Crystal record: Ge2SSe (Pmm2)

Ge2SSe was derived from Pb2SSe (Pmm2; itself made from PbS by substitution) by replacing Pb by Ge.

VASP relaxed the cell in PBE, with PBE PAW potentials (S, Ge_d, Se), a 500 eV cutoff, Gaussian smearing of 0.1 eV. A copy was also relaxed with the machine-learned potential PET-OMAD-S.

Computing times, on virtual CPUs of a shared server
Method | k-points | One run
PBE (VASP) | 11×8×11 | 3.9 min on 1 CPU
PET-OMAD-S | n/a | under 1 s on 1 CPU
One run is the wall time to compute the 4-atom cell from scratch, at fixed geometry with those k-points, plus any analysis of its bands, orbitals and charges, which differs between methods.

A machine-learned potential finds that this structure, once disturbed, distorts and gains at least 18 meV per atom. The formation energy's elemental references include the S8 molecule.

Property | Method and value
Band gap (eV) | PBE gives 0.04
Formation energy (eV/atom) | PBE gives −0.211, PET-OMAD-S gives −0.257
Volume per atom (Å³) | PBE gives 22.30, PET-OMAD-S gives 20.79

The PBE gap is so narrow that the bands may be crossed or inverted. The hybrid HSE06@PBE in the program GPAW has no result, as it needs a gap in the underlying bands, and they have none.

At 0 K, PET-OMAD-S finds it unstable, with imaginary vibration at the zone centre (down to 89i cm⁻¹).

The crystal is orthorhombic (Pmm2). Its primitive cell in extended XYZ format, in Å:
4
Lattice="0 3.8619 0 5.5889 0 0 0 0 -4.1333" pbc="T T T"
S 2.794 0 -0.84
Se 0 1.931 -2.94
Ge 0 0 -1.145
Ge 2.794 1.931 -3.342